Computed properties of Cs2AuO4 (I4/mmm)

This crystal was modelled from Cs2AuF4 (I4/mmm; itself made from Cs2AgF4 by substitution) by replacing F by O.

VASP relaxed the cell in PBEsol, with PBE PAW potentials (O, Cs_sv, Au), a 520 eV cutoff, Gaussian smearing of 0.1 eV. A copy was also relaxed with the machine-learned potential SevenNet-l3i5.

Computing times, on virtual CPUs of a shared server
Method | k-points | One run
PBEsol (VASP) | 8×8×8 | 5.5 min on 2 CPUs
SevenNet-l3i5 | n/a | under 1 s on 1 CPU
One run is the wall time to compute the 7-atom cell from scratch, at fixed geometry with those k-points, plus any analysis of its bands, orbitals and charges, which differs between methods.

A machine-learned potential finds that this structure, once disturbed, distorts and gains at least 248 meV per atom. The density of states is a broadened average over interpolated bands, and can be 20% or more from the value at the Fermi level itself.

{"space_group": "I4/mmm (No. 139)", "abc_angstrom": [4.16, 4.16, 14.543], "angles": [90, 90, 90], "sites": [["O", "4c", 0, 0.5, 0], ["O", "4e", 0, 0, 0.1327], ["Cs", "4e", 0, 0, 0.3505], ["Au", "2a", 0, 0, 0]]}

Property | Method and value
Formation energy (eV/atom) | PBEsol gives −0.501, SevenNet-l3i5 gives −0.404
Volume per atom (Å³) | PBEsol gives 17.98, SevenNet-l3i5 gives 19.63
Bulk modulus (GPa) | SevenNet-l3i5 gives 38
Density of states at E_F (states/eV per atom) | PBEsol gives 1.34

It has no band gap in PBEsol, and the states at the Fermi level are mainly O p and Au d. In GPAW, PBEsol gives a formation energy of −0.392 eV/atom. Local-orbital PBE in the program SIESTA disagrees on the density of states at E_F, giving 1.74 states/eV per atom.

At 0 K, SevenNet-l3i5 finds it unstable, with imaginary vibration at the zone centre (down to 142i cm⁻¹).